Relaxed structures from a DFT study of C on Sb's site in GaSb (F-43m)

They can include metastable forms, forms that only their symmetry keeps from distorting, and reference structures, such as a clean host or a free molecule. Many lattices were held, and may come from another functional.

A supercell with the defect (1 C, 32 Ga and 31 Sb atoms, charge -1), relaxed in r2SCAN:
64
Lattice="0 12.2716 0 -12.2716 0 0 0 0 12.2716" pbc="T T T"
Ga -3.046 3.068 0.001
Ga -6.181 6.09 0.011
Ga 0 6.11 0.001
Ga -9.206 9.227 0.001
Ga -3.025 9.246 0.011
Ga -6.161 12.269 0.004
Ga -11.946 0.325 0.326
Ga -9.531 2.738 0.327
C -10.738 1.531 1.533
Sb -4.602 1.533 1.534
Sb -7.768 4.504 1.518
Sb -10.738 7.668 1.534
Sb -4.602 7.667 1.534
Sb -1.437 10.833 1.517
Sb -1.437 4.502 1.551
Sb -7.767 10.831 1.553
Ga -9.531 0.325 2.742
Ga -11.945 2.737 2.74
Ga -6.159 3.068 3.066
Ga -9.206 6.11 3.068
Ga -3.023 6.09 3.057
Ga -6.18 9.244 3.059
Ga 0.001 9.226 3.067
Ga -3.045 12.269 3.066
Sb -7.769 1.522 4.504
Sb -1.435 1.543 4.503
Sb -10.756 4.502 4.504
Sb -10.72 10.832 4.505
Sb -4.598 4.591 4.594
Sb -7.678 7.667 4.595
Sb -1.525 7.668 4.594
Sb -4.606 10.746 4.594
Ga -6.183 0.013 6.09
Ga -9.207 3.068 6.113
Ga -3.022 3.052 6.09
Ga -12.261 6.09 6.091
Ga -6.136 6.131 6.136
Ga -9.213 9.245 6.093
Ga -3.068 9.205 6.135
Ga -12.27 12.269 6.113
Sb -10.738 1.533 7.67
Sb -4.602 1.532 7.67
Sb -7.678 4.591 7.673
Sb -1.526 4.591 7.667
Sb -10.737 7.667 7.67
Sb -4.602 7.669 7.67
Sb -7.679 10.747 7.669
Sb -1.527 10.746 7.673
Ga -6.182 3.052 9.249
Ga 0.001 3.067 9.227
Ga -9.215 6.09 9.249
Ga -3.068 6.132 9.204
Ga -12.263 9.244 9.247
Ga -6.137 9.205 9.205
Ga -9.207 12.269 9.228
Ga -3.024 0.013 9.251
Sb -4.606 4.591 10.745
Sb -7.679 7.669 10.747
Sb -1.527 7.668 10.747
Sb -4.601 10.746 10.747
Sb -7.769 1.544 10.837
Sb -1.436 1.521 10.837
Sb -10.722 4.503 10.836
Sb -10.757 10.831 10.834

A supercell with the defect (1 C, 108 Ga and 107 Sb atoms, charge -1), relaxed in r2SCAN:
216
Lattice="0 18.4074 0 -18.4074 0 0 0 0 18.4074" pbc="T T T"
Ga -6.126 0.01 0.008
Ga -9.213 3.059 0.009
Ga -12.345 6.064 0.016
Ga -6.126 6.13 0.002
Ga -15.349 9.195 0.01
Ga -9.22 9.187 0.007
Ga -3.058 9.197 0.001
Ga -18.396 12.283 0.008
Ga -12.279 12.28 0.002
Ga -6.117 12.289 0.006
Ga -9.211 15.347 0.003
Ga -2.996 15.411 0.01
Ga -18.074 0.335 0.333
Ga -15.675 2.731 0.334
C -16.876 1.531 1.535
Sb -10.764 1.534 1.534
Sb -4.576 1.534 1.532
Sb -13.918 4.489 1.522
Sb -1.422 4.488 1.548
Sb -7.669 4.597 1.534
Sb -16.874 7.643 1.533
Sb -10.777 7.632 1.529
Sb -4.561 7.632 1.539
Sb -13.81 10.738 1.535
Sb -7.669 10.737 1.534
Sb -1.526 10.737 1.533
Sb -16.873 13.833 1.534
Sb -10.776 13.844 1.539
Sb -4.563 13.843 1.527
Sb -7.67 16.878 1.534
Sb -13.918 16.984 1.547
Sb -1.425 16.983 1.516
Ga -15.672 0.336 2.732
Ga -18.073 2.732 2.732
Ga -9.213 0.011 3.057
Ga -12.304 3.075 3.073
Ga -6.125 3.058 3.057
Ga -15.335 6.102 3.073
Ga -9.211 6.13 3.063
Ga -2.993 6.064 3.053
Ga -18.395 9.195 3.057
Ga -12.277 9.197 3.066
Ga -6.116 9.186 3.06
Ga -15.349 12.283 3.057
Ga -9.221 12.289 3.06
Ga -3.057 12.28 3.062
Ga -6.126 15.347 3.064
Ga -12.345 15.412 3.052
Ga -0.003 15.378 3.072
Ga -3.032 18.404 3.07
Sb -13.917 1.523 4.491
Sb -1.424 1.549 4.492
Sb -16.889 4.488 4.489
Sb -16.852 16.983 4.492
Sb -7.669 1.533 4.597
Sb -10.746 4.596 4.597
Sb -4.584 4.589 4.589
Sb -13.81 7.66 4.597
Sb -7.667 7.662 4.595
Sb -1.52 7.653 4.59
Sb -16.871 10.737 4.597
Sb -10.74 10.737 4.598
Sb -4.593 10.736 4.594
Sb -13.815 13.819 4.592
Sb -7.671 13.812 4.595
Sb -1.526 13.816 4.595
Sb -10.755 16.886 4.589
Sb -4.591 16.878 4.595
Ga -12.344 0.016 6.062
Ga -6.126 0.003 6.127
Ga -15.334 3.076 6.1
Ga -9.21 3.065 6.128
Ga -2.995 3.055 6.064
Ga -18.392 6.062 6.061
Ga -12.272 6.134 6.133
Ga -6.125 6.125 6.125
Ga -15.34 9.197 6.13
Ga -9.2 9.202 6.131
Ga -3.056 9.195 6.125
Ga -18.402 12.281 6.127
Ga -12.278 12.28 6.128
Ga -6.134 12.272 6.129
Ga -3.064 15.342 6.132
Ga -15.349 15.411 6.065
Ga -9.214 15.35 6.125
Ga -0.002 18.403 6.098
Sb -16.872 1.534 7.643
Sb -10.776 1.529 7.632
Sb -4.563 1.539 7.632
Sb -16.88 7.63 7.63
Sb -16.866 13.843 7.632
Sb -13.81 4.596 7.661
Sb -7.667 4.593 7.664
Sb -1.52 4.589 7.655
Sb -10.737 7.667 7.669
Sb -4.596 7.663 7.664
Sb -13.808 10.737 7.667
Sb -7.667 10.737 7.668
Sb -1.525 10.736 7.663
Sb -10.74 13.809 7.667
Sb -4.6 13.806 7.668
Sb -13.816 16.886 7.655
Sb -7.671 16.88 7.663
Sb -1.526 16.879 7.659
Ga -15.349 0.011 9.193
Ga -9.221 0.008 9.185
Ga -3.058 0.003 9.193
Ga -18.395 3.057 9.193
Ga -12.279 3.065 9.195
Ga -6.117 3.06 9.185
Ga -15.343 6.128 9.194
Ga -9.202 6.129 9.203
Ga -3.057 6.125 9.194
Ga -18.399 9.186 9.185
Ga -12.274 9.201 9.206
Ga -6.131 9.2 9.199
Ga -15.344 12.289 9.186
Ga -9.204 12.273 9.201
Ga -3.06 12.272 9.202
Ga -18.402 15.347 9.194
Ga -12.279 15.349 9.195
Ga -6.134 15.346 9.202
Sb -13.81 1.533 10.738
Sb -7.67 1.533 10.738
Sb -1.526 1.532 10.737
Sb -16.873 4.594 10.737
Sb -10.744 4.594 10.74
Sb -4.596 4.593 10.736
Sb -13.812 7.661 10.739
Sb -7.669 7.667 10.737
Sb -1.527 7.662 10.735
Sb -16.873 10.736 10.737
Sb -10.738 10.737 10.739
Sb -4.599 10.737 10.736
Sb -13.811 13.811 10.738
Sb -7.669 13.808 10.737
Sb -1.526 13.812 10.738
Sb -16.872 16.878 10.738
Sb -10.743 16.88 10.738
Sb -4.595 16.881 10.738
Ga -18.396 0.009 12.281
Ga -12.279 0.003 12.28
Ga -6.117 0.008 12.288
Ga -15.349 3.057 12.281
Ga -9.221 3.06 12.288
Ga -3.059 3.063 12.277
Ga -18.403 6.128 12.277
Ga -12.282 6.124 12.282
Ga -6.135 6.13 12.27
Ga -15.346 9.186 12.288
Ga -9.206 9.2 12.275
Ga -3.062 9.202 12.269
Ga -18.399 12.289 12.288
Ga -12.276 12.271 12.272
Ga -6.133 12.272 12.272
Ga -15.342 15.346 12.28
Ga -9.202 15.345 12.271
Ga -3.058 15.349 12.279
Sb -16.876 1.535 13.831
Sb -10.776 1.538 13.844
Sb -4.563 1.529 13.844
Sb -13.82 4.589 13.824
Sb -7.672 4.594 13.811
Sb -1.53 4.596 13.812
Sb -16.869 7.631 13.844
Sb -10.743 7.664 13.81
Sb -4.602 7.668 13.805
Sb -13.813 10.736 13.812
Sb -7.67 10.737 13.808
Sb -1.528 10.738 13.809
Sb -16.881 13.844 13.844
Sb -10.738 13.806 13.807
Sb -4.599 13.808 13.808
Sb -13.812 16.879 13.816
Sb -7.668 16.881 13.812
Sb -1.524 16.885 13.821
Ga -9.211 0.003 15.346
Ga -6.128 3.066 15.346
Ga -9.214 6.125 15.349
Ga -3.066 6.134 15.338
Ga -18.404 9.197 15.345
Ga -12.282 9.194 15.349
Ga -6.136 9.203 15.344
Ga -15.342 12.281 15.346
Ga -9.203 12.272 15.345
Ga -3.059 12.279 15.346
Ga -12.273 15.343 15.341
Ga -6.126 15.348 15.347
Ga -2.995 0.015 15.411
Ga -12.344 3.052 15.412
Ga -0.007 3.075 15.372
Ga -15.358 6.063 15.412
Ga -18.395 15.412 15.411
Ga -15.337 18.402 15.372
Sb -7.67 1.534 16.878
Sb -10.756 4.589 16.888
Sb -4.593 4.597 16.877
Sb -13.82 7.652 16.886
Sb -7.672 7.663 16.88
Sb -1.529 7.659 16.876
Sb -16.873 10.738 16.878
Sb -10.744 10.736 16.88
Sb -4.597 10.738 16.879
Sb -13.811 13.816 16.879
Sb -7.669 13.811 16.88
Sb -1.524 13.819 16.883
Sb -10.747 16.879 16.88
Sb -4.587 16.884 16.883
Sb -13.918 1.544 16.984
Sb -1.425 1.521 16.985
Sb -16.863 4.489 16.985
Sb -16.891 16.984 16.985
Ga -3.034 3.075 18.401
Ga -0.006 6.102 18.401
Ga -15.335 15.376 18.4
Ga -12.304 18.402 18.402

A supercell with the defect (1 C, 32 Ga and 31 Sb atoms, charge -1), relaxed in HSE06 with r2SCAN's correction to the forces for the k-mesh:
64
Lattice="0 12.2056 0 -12.2056 0 0 0 0 12.2056" pbc="T T T"
Ga -6.124 -0.001 0
Ga -12.204 6.079 -0.001
Ga -6.144 6.059 0.009
Ga -9.153 9.176 -0.001
Ga -3.006 9.196 0.01
Ga -11.885 0.318 0.318
Ga -9.473 2.73 0.318
C -10.678 1.524 1.522
Sb -4.575 1.526 1.524
Sb -7.721 4.482 1.507
Sb -1.429 4.482 1.54
Sb -10.678 7.628 1.524
Sb -4.575 7.628 1.523
Sb -7.721 10.774 1.54
Sb -1.429 10.774 1.509
Ga -9.473 0.319 2.729
Ga -11.883 2.729 2.728
Ga -3.028 -0.001 3.05
Ga -6.124 3.051 3.049
Ga -9.153 6.079 3.049
Ga -3.007 6.059 3.039
Ga -12.204 9.176 3.05
Ga -6.144 9.195 3.038
Sb -7.722 1.511 4.48
Sb -1.427 1.539 4.479
Sb -10.694 4.482 4.48
Sb -10.663 10.775 4.481
Sb -4.573 4.569 4.568
Sb -7.634 7.629 4.569
Sb -1.516 7.627 4.569
Sb -4.578 10.687 4.568
Ga -12.204 -0.001 6.08
Ga -6.146 0.011 6.058
Ga -3.005 3.038 6.056
Ga -9.153 3.051 6.079
Ga -12.192 6.059 6.058
Ga -6.101 6.101 6.101
Ga -9.164 9.197 6.058
Ga -3.049 9.155 6.1
Sb -10.678 1.526 7.627
Sb -4.575 1.526 7.625
Sb -7.633 4.57 7.629
Sb -1.516 4.568 7.624
Sb -10.677 7.628 7.626
Sb -4.575 7.628 7.627
Sb -7.634 10.687 7.626
Sb -1.518 10.686 7.63
Ga -9.154 -0.001 9.176
Ga -3.008 0.011 9.196
Ga -12.203 3.05 9.176
Ga -6.144 3.039 9.195
Ga -9.164 6.059 9.196
Ga -3.049 6.1 9.152
Ga -12.193 9.195 9.196
Ga -6.102 9.154 9.154
Sb -4.577 4.57 10.684
Sb -7.634 7.627 10.685
Sb -1.517 7.629 10.685
Sb -4.574 10.686 10.686
Sb -7.721 1.541 10.773
Sb -1.429 1.51 10.773
Sb -10.662 4.482 10.773
Sb -10.694 10.773 10.773
Ga -3.027 3.051 12.204

A supercell with the defect (1 C, 32 Ga and 31 Sb atoms, charge -1), relaxed in PBEsol with r2SCAN's correction to the forces for the k-mesh:
64
Lattice="0 12.2541 0 -12.2541 0 0 0 0 12.2541" pbc="T T T"
Ga -6.151 -0.001 0.002
Ga -12.252 6.101 0.001
Ga -6.171 6.08 0.011
Ga -3.018 9.234 0.01
Ga -11.926 0.325 0.324
Ga -9.517 2.734 0.326
C -10.721 1.528 1.53
Sb -4.593 1.532 1.53
Sb -7.76 4.493 1.51
Sb -10.72 7.659 1.53
Sb -4.593 7.658 1.529
Sb -1.429 10.821 1.507
Sb -1.429 4.492 1.552
Sb -7.758 10.82 1.552
Ga -9.514 0.325 2.735
Ga -11.924 2.735 2.733
Ga -3.016 6.081 3.05
Ga -3.036 0.001 3.059
Ga -6.15 3.062 3.061
Ga -9.19 6.102 3.062
Ga -12.25 9.215 3.061
Ga -6.17 9.233 3.05
Sb -7.759 1.513 4.492
Sb -1.426 1.552 4.491
Sb -10.742 4.492 4.491
Sb -10.697 10.822 4.494
Sb -4.59 4.586 4.585
Sb -7.663 7.658 4.588
Sb -1.52 7.658 4.585
Sb -4.596 10.733 4.583
Ga -12.25 0 6.101
Ga -6.172 0.014 6.079
Ga -3.015 3.048 6.079
Ga -9.19 3.063 6.101
Ga -12.239 6.08 6.08
Ga -6.124 6.124 6.126
Ga -9.2 9.235 6.082
Ga -3.061 9.193 6.122
Sb -10.72 1.533 7.657
Sb -4.593 1.532 7.656
Sb -7.664 4.587 7.659
Sb -1.521 4.586 7.655
Sb -10.72 7.658 7.657
Sb -4.592 7.66 7.656
Sb -7.666 10.733 7.657
Sb -1.523 10.732 7.658
Ga -9.193 0 9.215
Ga -3.018 0.013 9.235
Ga -6.172 3.048 9.235
Ga -12.252 3.061 9.214
Ga -9.203 6.08 9.236
Ga -3.061 6.126 9.188
Ga -12.242 9.233 9.232
Ga -6.127 9.192 9.189
Sb -4.595 4.588 10.726
Sb -7.664 7.658 10.727
Sb -1.522 7.659 10.729
Sb -4.594 10.731 10.73
Sb -7.759 1.55 10.823
Sb -1.429 1.511 10.823
Sb -10.701 4.492 10.824
Sb -10.743 10.819 10.821
Ga -3.038 3.063 12.252
Ga -9.19 9.213 12.252
